Relaxed structures: InGaSSe

In InGaSSe, one S atom in 6 was replaced by P or As. All runs used one cell of 24 atoms, in which the atoms and the lattice relaxed.

InGaSSe (C2/m), relaxed in HSE06+D3(BJ) (doubtful: it relaxed to a cell whose proportions differ from the given one's by over 8%):
{"group": "C2/m", "cell": {"a": 10.78, "b": 3.823, "c": 9.354, "beta": 110.25}, "sites": [["Ga", "4i", 0.1138, 0, 0.9835], ["In", "4i", 0.1063, 0, 0.4583], ["S", "4i", 0.1583, 0.5, 0.8554], ["Se", "4i", 0.1672, 0.5, 0.3065]]}

P substituting for S in InGaSSe (C2/m), 1 in 6, spin-polarized, relaxed in r2SCAN+D3(BJ):
24
Lattice="5.318 5.8196 0.0077 -5.318 5.8196 -0.0077 -3.134 0 9.5172" pbc="T T T"
Ga 4.042 5.82 0.117
Ga -1.301 3.901 0.264
Ga -1.301 7.739 0.264
S -2.142 1.905 1.266
S -2.142 9.734 1.266
P -2.196 5.82 1.37
Se -4.45 3.875 2.997
Se 0.847 5.82 3.013
Se -4.45 7.764 2.997
In -0.281 3.881 4.336
In -5.596 5.82 4.296
In -0.281 7.759 4.336
In -2.834 3.881 5.174
In 2.491 5.82 5.161
In -2.834 7.758 5.174
Se 1.355 3.887 6.487
Se -3.992 5.82 6.471
Se 1.355 7.752 6.487
S -0.983 1.95 8.234
S -1.019 5.82 8.21
S -0.983 9.689 8.234
Ga -1.871 3.867 9.335
Ga -1.871 7.772 9.335
Ga -7.174 5.82 9.381

P substituting for S in InGaSSe (C2/m), 1 in 6, spin-polarized, relaxed in rVV10:
24
Lattice="5.4386 5.9556 0.0318 -5.4386 5.9556 -0.0318 -3.1619 0 9.4338" pbc="T T T"
Ga 4.144 5.956 0.12
Ga -1.341 4.001 0.253
Ga -1.341 7.91 0.253
S -2.183 1.954 1.273
S -2.183 9.957 1.273
P -2.246 5.956 1.394
Se -4.535 3.967 2.916
Se -4.535 7.944 2.916
Se 0.891 5.956 2.957
In -5.707 5.956 4.237
In -0.268 3.974 4.304
In -0.268 7.937 4.304
In -2.879 3.973 5.136
In -2.879 7.938 5.136
In 2.57 5.956 5.152
Se 1.406 3.977 6.495
Se -4.065 5.956 6.456
Se 1.406 7.934 6.495
S -0.964 1.998 8.121
S -0.993 5.956 8.104
S -0.964 9.913 8.121
Ga -1.867 3.958 9.255
Ga -7.275 5.956 9.281
Ga -1.867 7.953 9.255

P substituting for S in InGaSSe (C2/m), 1 in 6, spin-polarized, relaxed in HSE06+D3(BJ) (doubtful):
24
Lattice="5.3981 5.7664 -0.0068 -5.3981 5.7664 0.0068 -3.2062 0 8.7521" pbc="T T T"
Ga 4.082 5.766 0.103
Ga -1.259 3.802 0.218
Ga -1.259 7.731 0.218
P -2.202 5.766 1.217
S -2.177 1.888 1.276
S -2.177 9.645 1.276
Se -4.549 3.85 2.674
Se 0.769 5.766 2.657
Se -4.549 7.683 2.674
In -0.312 3.822 4.015
In -5.713 5.766 3.993
In -0.312 7.711 4.015
In 2.508 5.766 4.692
In -2.875 3.849 4.757
In -2.875 7.684 4.757
Se -4.011 1.914 6.062
Se 1.387 3.853 6.055
Se -4.038 5.766 6.063
S -1.012 1.91 7.501
S -1.056 5.766 7.471
S -1.012 9.623 7.501
Ga -1.92 3.82 8.602
Ga -7.392 5.766 8.629
Ga -1.92 7.713 8.602

As substituting for S in InGaSSe (C2/m), 1 in 6, spin-polarized, relaxed in r2SCAN+D3(BJ):
24
Lattice="5.3303 5.8399 0.0134 -5.3303 5.8399 -0.0134 -3.1318 0 9.5302" pbc="T T T"
Ga 4.04 5.84 0.08
Ga -1.297 3.875 0.244
Ga -1.297 7.805 0.244
S 3.182 3.947 1.25
S 3.182 7.733 1.25
As -2.2 5.84 1.469
Se -4.477 3.881 3.013
Se -4.477 7.799 3.013
Se 0.881 5.84 3.056
In -5.606 5.84 4.312
In -0.276 3.908 4.365
In -0.276 7.772 4.365
In -2.842 3.895 5.175
In 2.512 5.84 5.204
In -2.842 7.785 5.175
Se 1.37 3.895 6.51
Se -3.992 5.84 6.474
Se 1.37 7.785 6.51
S -0.967 1.951 8.236
S -1.026 5.84 8.197
S -0.967 9.729 8.236
Ga -1.86 3.876 9.323
Ga -1.86 7.803 9.323
Ga -7.196 5.84 9.37

As substituting for S in InGaSSe (C2/m), 1 in 6, spin-polarized, relaxed in rVV10:
24
Lattice="5.454 5.9809 0.0366 -5.454 5.9809 -0.0366 -3.1629 0 9.4421" pbc="T T T"
Ga 4.144 5.981 0.081
Ga -1.337 3.972 0.233
Ga -1.337 7.99 0.233
S -2.189 1.941 1.244
S 3.265 4.04 1.281
As -2.245 5.981 1.514
Se -4.567 3.978 2.929
Se -4.567 7.984 2.929
Se 0.922 5.981 2.993
In -0.267 4.004 4.326
In -5.723 5.981 4.252
In -0.267 7.958 4.326
In -2.89 3.989 5.137
In -2.89 7.972 5.137
In 2.587 5.981 5.187
Se 1.42 3.99 6.511
Se -4.068 5.981 6.457
Se 1.42 7.971 6.511
S -0.948 2.001 8.116
S -1.003 5.981 8.085
S -0.948 9.961 8.116
Ga -1.855 3.969 9.238
Ga -1.855 7.993 9.238
Ga -7.3 5.981 9.267

As substituting for S in InGaSSe (C2/m), 1 in 6, spin-polarized, relaxed in r2SCAN+rVV10:
24
Lattice="5.3508 5.8429 0.016 -5.3508 5.8429 -0.016 -3.139 0 9.4185" pbc="T T T"
Ga 4.059 5.843 0.08
Ga -1.302 3.876 0.238
Ga -1.302 7.809 0.238
S 3.195 3.948 1.251
S 3.195 7.738 1.251
As -2.207 5.843 1.467
Se -4.496 3.883 2.959
Se 0.888 5.843 3.006
Se -4.496 7.803 2.959
In -0.278 3.911 4.315
In -5.628 5.843 4.261
In -0.278 7.775 4.315
In -2.849 3.897 5.111
In 2.525 5.843 5.148
In -2.849 7.789 5.111
Se -4.002 5.843 6.413
Se 1.378 3.896 6.45
Se 1.378 7.789 6.45
S -0.967 1.952 8.125
S -1.022 5.843 8.087
S -0.967 9.734 8.125
Ga -1.862 3.878 9.216
Ga -1.862 7.807 9.216
Ga -7.217 5.843 9.26
